Trigonal Zr2Pt3Se10 from first principles

Zr2Pt3Se10 was built from Ti2Pt3Se10 (P-3m1; itself made from PtSe2 by substitution) by replacing Ti by Zr.

Method
VASP relaxed the cell in PBE+D3(BJ), with PBE PAW potentials (Se, Zr_sv, Pt), a 450 eV cutoff, Gaussian smearing of 0.1 eV.

Computing times, on virtual CPUs of a shared server
Method | k-points | One run
PBE+D3(BJ) (VASP) | 9×9×1 | 6.4 min on 2 CPUs
One run is the wall time to compute the 15-atom cell from scratch, at fixed geometry with those k-points, plus any analysis of its bands, orbitals and charges, which differs between methods.

The density of states is a broadened average over interpolated bands, and can be 20% or more from the value at the Fermi level itself.

Structure
The crystal is trigonal (P-3m1). Its primitive cell in POSCAR format:
Zr2Pt3Se10
1.0
-1.8738 3.2456 0
-1.8738 -3.2456 0
0 0 26.7734
Zr Se Pt
2 10 3
Direct
0 0 0.8877
0 0 0.1123
0.3333 0.6667 0.8275
0.6667 0.3333 0.7299
0.3333 0.6667 0.0529
0.6667 0.3333 0.9471
0.3333 0.6667 0.2701
0.6667 0.3333 0.1725
0.3333 0.6667 0.4518
0.6667 0.3333 0.3664
0.3333 0.6667 0.6336
0.6667 0.3333 0.5482
0 0 0.6814
0 0 0.3186
0 0 0.5

Properties
Formation energy (eV/atom): PBE+D3(BJ) gives −0.763
Volume per atom (Å³): PBE+D3(BJ) gives 21.71
Density of states within 0.4 eV of E_F (states/eV per atom): PBE+D3(BJ) gives 0.20

It has no band gap in PBE+D3(BJ), and the states at the Fermi level are mainly Se p and Zr d. The tight-binding model GFN1-xTB disagrees on the density of states within 0.4 eV of E_F, giving 0.53 states/eV per atom.